Na2MnV3O8 (R3c)

The starting structure is that of Li2MnV3O8 (R3), with Li replaced by Na.

Method
VASP relaxed the atoms and the lattice in PBE+U, with PBE PAW potentials (O, Na_pv, V_pv, Mn_pv), a 520 eV cutoff, Gaussian smearing of 0.05 eV, U = 3.25 eV on V d, U = 3.9 eV on Mn d and 4×4×4 k-points along the computed cell's own vectors. r2SCAN was run once at that geometry, with no U, from the same starting spins. The spins are collinear and spin–orbit coupling is left out, so no moment has an orbital part. An atom's moment is the part within a sphere round it, so the atoms' moments needn't add up to the cell's. In a test, such moments on V to Ni lay typically 0.2 to 0.4 μB from measured ordered moments. In a test, a search of spin orders like the one below ended with antiparallel spins for three in four known antiferromagnets, and with parallel ones for seven in eight ferromagnets.

Computing times, on virtual CPUs of a shared Intel Xeon server
Method | k-points | Work | Runs | Total CPU time
PBE+U (VASP) | 4×4×4 | 1 cell of 28 atoms, relaxed | 4 | 4.1 h
r2SCAN (VASP) | 4×4×4 | 1 cell of 28 atoms, fixed geometry | 1 | 1.8 h
A total includes any relaxation, mostly from another method's geometry, and further runs for band edges, spin states, other properties or references, whose cells and meshes can differ.

The PBE+U formation energy is against the pure elements, each relaxed by the same method but with no U on V or Mn. It includes the fitted corrections of Wang et al. (2021) that the Materials Project uses: −0.687 eV for each O, −1.700 eV for each V and −1.668 eV for each Mn. In a test on known compounds, such values lay typically 0.05 eV per atom from measured enthalpies, and over 0.18 in one case of ten. It doesn't show whether the crystal is stable against other compounds.

Structure
The crystal is trigonal (R3c). Its 28-atom cell in extended XYZ format, in Å:
28
Lattice="3.0195 5.23 0 -3.0195 5.23 0 0 -3.4866 10.671" pbc="T T T"
O 0 0 4.256
O 0 3.487 9.592
O 0 3.487 1.149
O 0 6.973 6.484
O -0.098 1.556 6.317
O 0.098 8.529 0.981
O -1.623 4.537 6.317
O 1.298 6.11 0.981
O 1.721 4.367 6.317
O -1.396 6.281 0.981
O 1.439 0.728 9.623
O -1.67 2.626 4.288
O -1.35 0.882 9.623
O 1.58 2.471 4.288
O -0.089 -1.61 9.623
O 0.089 5.363 4.288
Na 0 0 2.032
Na 0 3.487 7.367
Na 0 0 8.002
Na 0 6.973 2.667
V -1.518 6.072 5.342
V 1.48 7.853 0.007
V -1.48 0.879 5.342
V -1.502 7.816 0.007
V 2.998 3.508 5.342
V 0.021 5.251 0.007
Mn 0 6.973 8.755
Mn 0 3.487 3.42

Spin moments in μB, in the same order of atoms:
PBE+U: 0.00 0.00 0.00 0.00 −0.05 −0.05 −0.05 −0.05 −0.05 −0.05 −0.02 −0.02 −0.02 −0.02 −0.02 −0.02 0.00 0.00 0.00 0.00 1.08 1.08 1.08 1.08 1.08 1.08 4.58 4.58
r2SCAN: 0.02 0.02 0.02 0.02 −0.05 −0.05 −0.05 −0.05 −0.05 −0.05 −0.01 −0.01 −0.01 −0.01 −0.01 −0.01 0.00 0.00 0.00 0.00 1.08 1.08 1.08 1.08 1.08 1.08 4.46 4.46

Results
Net spin moment of the 28-atom cell: PBE+U gives 16.00 μB, r2SCAN gives 16.00 μB
Formation energy: PBE+U gives −2.322 eV/atom
Volume: PBE+U gives 12.04 Å³ per atom

In PBE+U the state given has parallel spins, and a gap at the computed k-points. Its spins started with sizes of 3 μB on V and 5 μB on Mn. The crystal was first relaxed from a start with parallel spins, and two other patterns of signs were then tried at that geometry. The first state is the one given. The nearest other had antiparallel spins that don't cancel, with a net moment of 8.00 μB for this cell, and lay 5 meV per atom of Mn or V above it. So small a difference leaves the true order open. The relaxation kept the symmetry of the atoms and their starting spins. Any distortions of under 0.02 Å were then averaged out. The crystal started in the space group R3 and ended in R3c.